Hexagonal Sc3Ti3FeBiSb from first principles

This crystal was modelled from Sc3Zr3FeBi2 (P-62m) by replacing Zr by Ti, then replacing 50% of the Bi by Sb in an ordered pattern, then rearranging the Sb and Bi atoms into a pattern of space group P-62m.

The geometry is from r2SCAN (VASP, 450 eV cutoff) under symmetry constraints. Values from PBEsol (VASP) follow a separate relaxation.

Computing times, on virtual CPUs of a shared Intel Xeon server
Method | k-points | One run
r2SCAN (VASP) | 5×5×4 | not given
PBEsol (VASP) | 5×5×4 | not given
MVS (VASP) | 5×5×4 | not given
PBEsol+DMFT (w2dynamics) | 6×6×4 | 17 min on 16 CPUs
One run is the wall time to compute the 18-atom cell from scratch, at fixed geometry with those k-points, plus any analysis of its bands, orbitals and charges, which differs between methods. DMFT's k-points and times are for primitive cells, which can have fewer atoms, and one run covers its bands and all the iterations of its loop.

r2SCAN tends to overstate a metal's moments. The spins were started parallel, and another order may lie lower. The k-mesh alone can make changes of about 3% in the density of states, so its trend here is hardly resolved.

The crystal is hexagonal (P-62m). Its primitive cell in fractional coordinates:
a, b, c = 7.35, 7.35, 7.908 Å; α, β, γ = 90°, 90°, 120°
Sc 0.3857 0.9937 0.0041
Sc 0.3857 0.9937 0.4959
Sc 0.6079 0.6047 0.0041
Sc 0.6079 0.6047 0.4959
Sc 0.9968 0.3826 0.0041
Sc 0.9968 0.3826 0.4959
Fe 0.9968 0.9937 0.0017
Fe 0.9968 0.9937 0.4983
Ti 0.7786 0.9937 0.25
Ti 0.782 0.9937 0.75
Ti 0.215 0.2118 0.25
Ti 0.2116 0.2084 0.75
Ti 0.9968 0.7755 0.25
Ti 0.9968 0.7789 0.75
Sb 0.3302 0.6603 0.25
Sb 0.6635 0.327 0.25
Bi 0.3302 0.6603 0.75
Bi 0.6635 0.327 0.75

Formation energy (eV/atom): r2SCAN gives −0.494, PBEsol gives −0.483
Spin moment per atom (μB): r2SCAN gives 0.34, PBEsol gives 0.24
Volume per atom (Å³): r2SCAN gives 20.55, PBEsol gives 19.65

It has no band gap in r2SCAN, and the states at the Fermi level are mainly Ti d and Sc d. r2SCAN in the program GPAW has no result, as it didn't converge within the allowed steps. Dynamical mean-field theory (PBEsol+DMFT in w2dynamics; U = 6.6 eV and J = 0.82 eV on Fe d; U = 3.7 eV and J = 0.57 eV on Ti d; a static U of 2 eV on Sb p) describes the paramagnet at 600 K. Such results depend on U and J, and some true Mott insulators stay metals. The paramagnet is a Fermi liquid. It has a mass enhancement of 1.3 and no large unscreened d moment.

At 0 K, the machine-learned potential SevenNet-0 finds no imaginary vibration at the zone centre.